ZrCo5 (F-43m)

ZrCo5 was derived from HfCo5 (F-43m) by replacing Hf by Zr.

How was it computed?
Our DFT code relaxed the cell in r2SCAN, with our DFT code's soft PAW datasets, plane waves to 500 eV, Gaussian smearing of 0.1 eV. That geometry also served for AM05+SOC (VASP). A copy was also relaxed with the hybrid HSE06 (our DFT code) and PBEsol (our DFT code).

Computing times, on virtual CPUs of a shared AMD EPYC server
Method | k-points | One run
r2SCAN (our DFT code) | 10×10×10 | 1.8 min on 1 CPU
PBEsol (our DFT code) | 10×10×10 | 70 s on 1 CPU
AM05+SOC (VASP) | 10×10×10 | not given
LAK (VASP) | 10×10×10 | not given
mBEEF (VASP) | 10×10×10 | not given
HSE06 (our DFT code) | 8×8×8 | 1.7 min on 12 CPUs
HISS (our DFT code) | 8×8×8 | 1.7 min on 12 CPUs
PBEsol+DMFT (w2dynamics) | 16×16×16 | not given
One run is the wall time to compute the 6-atom cell from scratch, at fixed geometry with those k-points, plus any analysis of its bands, orbitals and charges, which differs between methods. DMFT's k-points and times are for primitive cells, which can have fewer atoms, and one run covers its bands and all the iterations of its loop.

r2SCAN tends to overstate a metal's moments. HSE06 tends to make a metal's bands too wide and its moments too large, so a GGA is often nearer to measurement. The density of states is a broadened average over interpolated bands, and can be 20% or more from the value at the Fermi level itself. The spins were started parallel, and another order may lie lower.

What does the calculation predict?
Property | r2SCAN | HSE06 | PBEsol | AM05+SOC
Formation energy (eV/atom) | −0.134 | −0.199 | −0.149 | n/a
Spin moment per atom (μB) | 1.28 | 1.34 | 1.09 | 1.10
Volume per atom (Å³) | 12.64 | 13.36 | 12.12 | n/a
Bulk modulus (GPa) | 177 | n/a | 209 | n/a
Density of states at E_F (states/eV per atom) | 1.11 | 0.77 | 1.26 | 1.35
Shear modulus (GPa) | 61 | n/a | 82 | n/a
Debye temperature from elasticity (K) | 387 | n/a | 444 | n/a

It has no band gap in r2SCAN, and the states at the Fermi level are mainly Co d. It has none in HSE06 or HISS either. Dynamical mean-field theory (PBEsol+DMFT in w2dynamics; U = 7.3 eV and J = 0.88 eV on Co d) describes the paramagnet at 600 K. Such results depend on U and J. The paramagnet is a metal whose carriers scatter off the localised d electrons of Co, so no mass enhancement is given. It has unscreened d moments of up to 1.5 μB.

What is known of its stability?
At 0 K, PBEsol finds no imaginary vibration at the zone centre.

Where are the atoms?
The crystal is cubic (F-43m). Its primitive cell in POSCAR format:
ZrCo5
1.0
0 3.3596 3.3596
3.3596 0 3.3596
3.3596 3.3596 0
Co Zr
5 1
Direct
0.75 0.75 0.75
0.3753 0.8742 0.3753
0.3753 0.3753 0.8742
0.3753 0.3753 0.3753
0.8742 0.3753 0.3753
0 0 0